Cubic SrErIr4 from first principles

SrErIr4 was derived from SrYIr4 (F-43m) by replacing Y by Er.

Structure relaxed by PBEsol in our DFT code. Relaxed separately: the hybrid HSE06 (our DFT code) and the machine-learned potential PET-OMat-S.

Computing times, on virtual CPUs of a shared Intel Xeon server
Method | k-points | One run
PBEsol (our DFT code) | 9×9×9 | 1.8 min on 1 CPU
r2SCAN (our DFT code) | 9×9×9 | 2.8 min on 2 CPUs
HSE06 (our DFT code) | 7×7×7 | 6.6 min on 16 CPUs
HISS (our DFT code) | 7×7×7 | 7.2 min on 16 CPUs
PET-OMat-S | n/a | under 1 s on 1 CPU
One run is the wall time to compute the 6-atom cell from scratch, at fixed geometry with those k-points, plus any analysis of its bands, orbitals and charges, which differs between methods.

PBEsol: Without U the 4f levels lie too near the Fermi level. HSE06: An open 4f shell can settle in one of several states, which need not be the lowest. HSE06 tends to make a metal's bands too wide and its moments too large, so a GGA is often nearer to measurement. The density of states is a broadened average over interpolated bands, and can be 20% or more from the value at the Fermi level itself. Bulk SrErIr4 was computed with parallel spins. At its relaxed geometry under PBEsol, the lower of two antiparallel starts ends within 15 meV per magnetic atom, so the true order is left open. A review of the runs doubts the spin moment per atom from HSE06 (our DFT code) and HISS (our DFT code), as the run may have ended in a false, metastable or unconverged electronic or spin state.

data_SrErIr4
_symmetry_space_group_name_H-M 'F-43m'
_symmetry_Int_Tables_number 216
_cell_length_a 7.553
_cell_length_b 7.553
_cell_length_c 7.553
_cell_angle_alpha 90
_cell_angle_beta 90
_cell_angle_gamma 90
loop_
_atom_site_label
_atom_site_fract_x
_atom_site_fract_y
_atom_site_fract_z
Sr1 0 0 0
Er1 0.25 0.25 0.25
Ir1 0.1247 0.1247 0.6247

Property | PBEsol | HSE06 | PET-OMat-S
Formation energy (eV/atom) | −0.455 | n/a | −0.521
Spin moment per atom (μB) | 0.48 | 0.42 | n/a
Volume per atom (Å³) | 17.95 | 18.12 | 18.60
Bulk modulus (GPa) | n/a | n/a | 171
Density of states at E_F (states/eV per atom) | 1.84 | 0.60 | n/a

It has no band gap in PBEsol, and the states at the Fermi level are mainly Er f and Ir d. It has none in HSE06 or HISS either. In VASP, PBEsol gives a density of states at E_F of 3.48 states/eV per atom. r2SCAN-L in the program VASP has no result, as it failed a test of convergence.

At 0 K, r2SCAN in our DFT code finds no imaginary vibration at the zone centre.